Relaxed structures: ZrTi2Nb2N5

In ZrTi2Nb2N5, every Nb atom was replaced by Hf or Ta. Each began in the structure of ZrTi2Nb2N5, and the atoms and the lattice relaxed within its symmetry.

ZrTi2Hf2N5 (R3m), relaxed in r2SCAN (VASP):
{"group": "R3m", "cell": {"a": 3.133, "c": 38.285}, "sites": [["Hf", "3a", 0, 0, 0.0034], ["Hf", "3a", 0, 0, 0.6003], ["N", "3a", 0, 0, 0.0995], ["N", "3a", 0, 0, 0.302], ["N", "3a", 0, 0, 0.4948], ["N", "3a", 0, 0, 0.7033], ["N", "3a", 0, 0, 0.9004], ["Ti", "3a", 0, 0, 0.4023], ["Ti", "3a", 0, 0, 0.7971], ["Zr", "3a", 0, 0, 0.197]]}

ZrTi2Hf2N5 (R3m), relaxed in PBEsol (VASP):
{"group": "R3m", "cell": {"a": 3.113, "c": 38.028}, "sites": [["Hf", "3a", 0, 0, 0.0035], ["Hf", "3a", 0, 0, 0.6003], ["N", "3a", 0, 0, 0.0996], ["N", "3a", 0, 0, 0.302], ["N", "3a", 0, 0, 0.4946], ["N", "3a", 0, 0, 0.7038], ["N", "3a", 0, 0, 0.8999], ["Ti", "3a", 0, 0, 0.4024], ["Ti", "3a", 0, 0, 0.7971], ["Zr", "3a", 0, 0, 0.1969]]}

ZrTi2Ta2N5 (R3m), unstable to distortion according to a learned potential, relaxed in PBEsol (VASP):
{"group": "R3m", "cell": {"a": 3.068, "c": 37.858}, "sites": [["N", "3a", 0, 0, 0.0985], ["N", "3a", 0, 0, 0.2973], ["N", "3a", 0, 0, 0.5051], ["N", "3a", 0, 0, 0.6979], ["N", "3a", 0, 0, 0.9012], ["Ta", "3a", 0, 0, 0.3991], ["Ta", "3a", 0, 0, 0.9971], ["Ti", "3a", 0, 0, 0.2027], ["Ti", "3a", 0, 0, 0.5989], ["Zr", "3a", 0, 0, 0.8023]]}

ZrTi2Hf2N5 (R3m), held on the lattice of ZrTi2Nb2N5, relaxed in r2SCAN (VASP):
{"group": "R3m", "cell": {"a": 3.088, "c": 38.21}, "sites": [["Hf", "3a", 0, 0, 0.0034], ["Hf", "3a", 0, 0, 0.6004], ["N", "3a", 0, 0, 0.0995], ["N", "3a", 0, 0, 0.302], ["N", "3a", 0, 0, 0.4945], ["N", "3a", 0, 0, 0.7037], ["N", "3a", 0, 0, 0.9003], ["Ti", "3a", 0, 0, 0.4022], ["Ti", "3a", 0, 0, 0.7972], ["Zr", "3a", 0, 0, 0.197]]}

ZrTi2Hf2N5 (R3m), held on the lattice of ZrTi2Nb2N5, relaxed in PBEsol (VASP):
{"group": "R3m", "cell": {"a": 3.066, "c": 37.872}, "sites": [["Hf", "3a", 0, 0, 0.3997], ["Hf", "3a", 0, 0, 0.9965], ["N", "3a", 0, 0, 0.1002], ["N", "3a", 0, 0, 0.2958], ["N", "3a", 0, 0, 0.5057], ["N", "3a", 0, 0, 0.698], ["N", "3a", 0, 0, 0.9004], ["Ti", "3a", 0, 0, 0.2029], ["Ti", "3a", 0, 0, 0.5976], ["Zr", "3a", 0, 0, 0.8032]]}
